Computed properties of Al4TeSe2S (R3m)

This crystal was modelled from In4TeSe2S (R3m; itself made from InSe by substitution) by replacing In by Al.

How was it computed?
Structure relaxed by PBE+D3(BJ) in the program VASP. Relaxed separately: the machine-learned potential PET-MAD-S 1.6+D3(BJ).

Computing times, on virtual CPUs of a shared server
Method | k-points | One run
PBE+D3(BJ) (VASP) | 8×8×8 | 2.2 min on 1 CPU
PET-MAD-S 1.6+D3(BJ) | n/a | under 1 s on 1 CPU
One run is the wall time to compute the 8-atom cell from scratch, at fixed geometry with those k-points, plus any analysis of its bands, orbitals and charges, which differs between methods.

Spin-orbit coupling is left out of the properties listed below, though the crystal holds Te. The formation energy's elemental references include the S8 molecule.

Where are the atoms?
The crystal is trigonal (R3m). Its primitive cell in fractional coordinates:
a, b, c = 3.772, 3.772, 16.443 Å; α, β, γ = 96.59°, 96.59°, 60°
S 0.689 0.689 0.067
Se 0.1862 0.1862 0.5585
Se 0.0866 0.0866 0.2599
Al 0.9505 0.9505 0.8514
Al 0.0028 0.0028 0.0083
Al 0.4435 0.4435 0.3305
Al 0.4959 0.4959 0.4876
Te 0.5879 0.5879 0.7637

What is known of its stability?
At 0 K, PBE+D3(BJ) finds no imaginary vibration at the zone centre.

What does the calculation predict?
Property | PBE+D3(BJ) | PET-MAD-S 1.6+D3(BJ)
Band gap (eV) | 0.70 | n/a
Formation energy (eV/atom) | −0.586 | −0.735
Volume per atom (Å³) | 25.10 | 25.44
Bulk modulus (GPa) | n/a | 29
Harmonic-mean electron mass (m_e) | 0.431 | n/a
Harmonic-mean hole mass (m_e) | 0.31 | n/a
Shear modulus (GPa) | n/a | 18
Highest TO phonon at Γ (cm⁻¹) | 460 | 451

In PBE+D3(BJ) the gap is indirect; the valence edge is mainly Te p.